Relaxed structures: TaInS2

In TaInS2, every In atom was replaced by Sc or Lu. Each began in the structure of TaInS2, and the atoms and the lattice relaxed within its symmetry.

TaInS2 (P-6m2), relaxed in PBE (VASP):
{"group": "P-6m2", "cell": {"a": 3.328, "c": 8.973}, "sites": [["In", "1e", "2/3", "1/3", 0], ["S", "2i", "2/3", "1/3", 0.3257], ["Ta", "1b", 0, 0, 0.5]]}

TaInS2 (P-6m2), relaxed in PW91 (Quantum ESPRESSO):
{"group": "P-6m2", "cell": {"a": 3.33, "c": 8.97}, "sites": [["In", "1e", "2/3", "1/3", 0], ["S", "2i", "2/3", "1/3", 0.3257], ["Ta", "1b", 0, 0, 0.5]]}

TaInS2 (P-6m2), relaxed in PBEsol (SIESTA):
{"group": "P-6m2", "cell": {"a": 3.274, "c": 8.782}, "sites": [["In", "1e", "2/3", "1/3", 0], ["S", "2i", "2/3", "1/3", 0.322], ["Ta", "1b", 0, 0, 0.5]]}

TaScS2 (P-6m2), unstable to distortion according to a learned potential, relaxed in PW91 (Quantum ESPRESSO):
{"group": "P-6m2", "cell": {"a": 3.348, "c": 8.271}, "sites": [["S", "2i", "2/3", "1/3", 0.3107], ["Sc", "1e", "2/3", "1/3", 0], ["Ta", "1b", 0, 0, 0.5]]}
